Computed properties of Ca3Ga3Sn2GeH3 (R3)

This crystal was modelled from CaGaGeH (P3m1) by replacing 66.7% of the Ge by Sn in an ordered pattern.

How was it computed?
We optimised the atoms and lattice with plane-wave PBEsol in VASP, keeping the symmetry. For comparison we relaxed it with the machine-learned potential PET-OMAD-S.

Computing times, on virtual CPUs of a shared server
Method | k-points | One run
PBEsol (VASP) | 5×5×5 | 2.7 min on 1 CPU
PET-OMAD-S | n/a | under 1 s on 1 CPU
One run is the wall time to compute the 12-atom cell from scratch, at fixed geometry with those k-points, plus any analysis of its bands, orbitals and charges, which differs between methods.

The thermal expansion is from quasi-harmonic theory to first order, for the perfect crystal. Against 85 measured crystals, PBEsol's mean coefficient was typically 8% off in insulators and 12% in metals, mostly too low, and one time in ten a quarter off or more. The phonons were computed in supercells, with k-meshes of their own. The learned potential's expansion is only a rough guide: typically 10% off PBEsol's, and at times a third or more.

What does the calculation predict?
Band gap (eV): PBEsol gives 0.34
Formation energy (eV/atom): PBEsol gives −0.448, PET-OMAD-S gives −0.446
Volume per atom (Å³): PBEsol gives 18.72, PET-OMAD-S gives 18.63
Mean linear thermal expansion coefficient at 300 K (10⁻⁶/K): PBEsol gives 16.9, PET-OMAD-S gives 19.2

In PBEsol the gap is indirect; the valence edge is mainly Sn p, Ga p and Ge p.

What is known of its stability?
At 0 K, PBEsol finds no imaginary vibration at the zone centre. Its PBEsol energy of mixing from CaGaGeH and CaGaSnH in the P3m1 structure is +5 meV/atom.

Where are the atoms?
data_Ca3Ga3Sn2GeH3
_symmetry_space_group_name_H-M 'R3'
_symmetry_Int_Tables_number 146
_cell_length_a 7.371
_cell_length_b 7.371
_cell_length_c 14.323
_cell_angle_alpha 90
_cell_angle_beta 90
_cell_angle_gamma 120
loop_
_atom_site_label
_atom_site_fract_x
_atom_site_fract_y
_atom_site_fract_z
H1 0.3478 0.0134 0.0205
Ca1 0.3194 0.3269 0.0057
Ga1 0.3518 0.0162 0.1407
Ge1 0 0 0.8627
Sn1 0 0 0.1908
Sn2 0 0 0.5273